Tetragonal BaAgGaGe2 from first principles

The starting structure is a calculated one from the Alexandria database (agm005016340).

The DFT code relaxed the cell in r2SCAN, with the DFT code's soft PAW datasets, plane waves to 500 eV, Gaussian smearing of 0.1 eV. A copy was also relaxed with PBEsol.

Computing times, on virtual CPUs of a shared Intel Xeon server
Method | k-points | One run
r2SCAN | 9×9×9 | 2.3 min on 1 CPU
PBEsol | 9×9×9 | 2 min on 1 CPU
r2SCAN+SOC | 9×9×9 | 2.5 min on 2 CPUs
HSE06 | 7×7×7 | 2.3 min on 4 CPUs
HSEsol | 7×7×7 | 2.3 min on 4 CPUs
One run is the wall time to compute the 5-atom cell from scratch, at fixed geometry with those k-points, plus any analysis of its bands, orbitals and charges, which differs between methods.

The plasma energy is the unscreened one, from the bands' slopes on the Fermi surface, which was sampled on a fine grid of its own, and not on the k-mesh. It is not the plasmon's energy, which is shifted by transitions between bands. Among metals that have been measured, Drude fits to optical data mostly come within 10% of such values for simple and noble metals. They are up to about 40% lower for transition metals and their compounds, and lower still for strongly correlated ones. The mean over directions is a root mean square. The product ρλ of resistivity and mean free path follows from the Fermi surface alone, which was sampled on a fine grid of its own, and not on the k-mesh. It assumes one mean free path λ for all electrons, and gives neither ρ nor λ by itself. The smaller it is, the less resistivity a thin film's or wire's surfaces add. As a guide to real films it is rough: among metals that have been measured, fits to resistivity against thickness match it for some, and are larger for most, at times tenfold. The mean over directions is a harmonic one.

Formation energy (eV/atom): r2SCAN gives −0.389, PBEsol gives −0.409
Volume per atom (Å³): r2SCAN gives 22.91, PBEsol gives 22.13
Drude plasma energy (mean over directions), in eV: r2SCAN gives 3.09, PBEsol gives 3.13
Resistivity times mean free path, ρλ (mean over directions), in 10⁻¹⁶ Ω m²: r2SCAN gives 35.9, PBEsol gives 33.9

It has no band gap in r2SCAN. It has none in HSE06 or HSEsol either.

At 0 K, PBEsol finds it unstable, with imaginary vibration at the zone centre (down to 28i cm⁻¹).

data_BaAgGaGe2
_symmetry_space_group_name_H-M 'I-4m2'
_symmetry_Int_Tables_number 119
_cell_length_a 4.648
_cell_length_b 4.648
_cell_length_c 10.606
_cell_angle_alpha 90
_cell_angle_beta 90
_cell_angle_gamma 90
loop_
_atom_site_label
_atom_site_fract_x
_atom_site_fract_y
_atom_site_fract_z
Ga1 0.5 0 0.25
Ge1 0 0 0.3803
Ag1 0 0.5 0.25
Ba1 0 0 0